Relaxed structures: Ti2AgCu3

In Ti2AgCu3, every Ti atom was replaced by Zr, Nb or Ta. Each began in the structure of Ti2AgCu3, and the atoms and the lattice relaxed within its symmetry.

Ti2AgCu3 (P3m1), relaxed in optB86b-vdW (VASP):
{"group": "P3m1", "cell": {"a": 2.722, "c": 13.382}, "sites": [["Ag", "1a", 0, 0, 0.5945], ["Cu", "1a", 0, 0, 0.2436], ["Cu", "1a", 0, 0, 0.9119], ["Cu", "1c", "2/3", "1/3", 0.763], ["Ti", "1c", "2/3", "1/3", 0.0761], ["Ti", "1c", "2/3", "1/3", 0.411]]}

Zr2AgCu3 (P3m1), unstable to distortion according to a learned potential, relaxed in PBEsol (Quantum ESPRESSO):
{"group": "P3m1", "cell": {"a": 2.874, "c": 13.347}, "sites": [["Ag", "1a", 0, 0, 0.605], ["Cu", "1a", 0, 0, 0.2439], ["Cu", "1a", 0, 0, 0.9007], ["Cu", "1c", "2/3", "1/3", 0.7631], ["Zr", "1c", "2/3", "1/3", 0.0717], ["Zr", "1c", "2/3", "1/3", 0.4156]]}

Zr2AgCu3 (P3m1), unstable to distortion according to a learned potential, relaxed in optB86b-vdW (VASP):
{"group": "P3m1", "cell": {"a": 2.924, "c": 13.36}, "sites": [["Ag", "1a", 0, 0, 0.6044], ["Cu", "1a", 0, 0, 0.2439], ["Cu", "1a", 0, 0, 0.9013], ["Cu", "1c", "2/3", "1/3", 0.7631], ["Zr", "1c", "2/3", "1/3", 0.0723], ["Zr", "1c", "2/3", "1/3", 0.415]]}

Nb2AgCu3 (P3m1), relaxed in PBEsol (Quantum ESPRESSO):
{"group": "P3m1", "cell": {"a": 2.735, "c": 13.467}, "sites": [["Ag", "1a", 0, 0, 0.5996], ["Cu", "1a", 0, 0, 0.244], ["Cu", "1a", 0, 0, 0.9065], ["Cu", "1c", "2/3", "1/3", 0.7625], ["Nb", "1c", "2/3", "1/3", 0.0736], ["Nb", "1c", "2/3", "1/3", 0.4138]]}

Nb2AgCu3 (P3m1), relaxed in optB86b-vdW (VASP):
{"group": "P3m1", "cell": {"a": 2.773, "c": 13.561}, "sites": [["Ag", "1a", 0, 0, 0.5999], ["Cu", "1a", 0, 0, 0.2439], ["Cu", "1a", 0, 0, 0.9062], ["Cu", "1c", "2/3", "1/3", 0.7625], ["Nb", "1c", "2/3", "1/3", 0.0733], ["Nb", "1c", "2/3", "1/3", 0.4141]]}

Ta2AgCu3 (P3m1), relaxed in PBEsol (Quantum ESPRESSO):
{"group": "P3m1", "cell": {"a": 2.76, "c": 13.332}, "sites": [["Ag", "1a", 0, 0, 0.5989], ["Cu", "1a", 0, 0, 0.2437], ["Cu", "1a", 0, 0, 0.9075], ["Cu", "1c", "2/3", "1/3", 0.7627], ["Ta", "1c", "2/3", "1/3", 0.0738], ["Ta", "1c", "2/3", "1/3", 0.4133]]}

Ta2AgCu3 (P3m1), relaxed in optB86b-vdW (VASP):
{"group": "P3m1", "cell": {"a": 2.788, "c": 13.442}, "sites": [["Ag", "1a", 0, 0, 0.5987], ["Cu", "1a", 0, 0, 0.2438], ["Cu", "1a", 0, 0, 0.9077], ["Cu", "1c", "2/3", "1/3", 0.7626], ["Ta", "1c", "2/3", "1/3", 0.0737], ["Ta", "1c", "2/3", "1/3", 0.4135]]}

Zr2AgCu3 (P3m1), held on the lattice of Ti2AgCu3, relaxed in r2SCAN (VASP):
{"group": "P3m1", "cell": {"a": 2.731, "c": 13.344}, "sites": [["Ag", "1a", 0, 0, 0.6058], ["Cu", "1a", 0, 0, 0.2441], ["Cu", "1a", 0, 0, 0.8997], ["Cu", "1c", "2/3", "1/3", 0.7628], ["Zr", "1c", "2/3", "1/3", 0.07], ["Zr", "1c", "2/3", "1/3", 0.4176]]}

Zr2AgCu3 (P3m1), held on the lattice of Ti2AgCu3, relaxed in PBEsol (Quantum ESPRESSO):
{"group": "P3m1", "cell": {"a": 2.693, "c": 13.282}, "sites": [["Ag", "1a", 0, 0, 0.6045], ["Cu", "1a", 0, 0, 0.2444], ["Cu", "1a", 0, 0, 0.9008], ["Cu", "1c", "2/3", "1/3", 0.7621], ["Zr", "1c", "2/3", "1/3", 0.071], ["Zr", "1c", "2/3", "1/3", 0.4173]]}

Zr2AgCu3 (P3m1), held on the lattice of Ti2AgCu3, relaxed in optB86b-vdW (VASP):
{"group": "P3m1", "cell": {"a": 2.722, "c": 13.382}, "sites": [["Ag", "1a", 0, 0, 0.6045], ["Cu", "1a", 0, 0, 0.2444], ["Cu", "1a", 0, 0, 0.9007], ["Cu", "1c", "2/3", "1/3", 0.762], ["Zr", "1c", "2/3", "1/3", 0.0708], ["Zr", "1c", "2/3", "1/3", 0.4176]]}
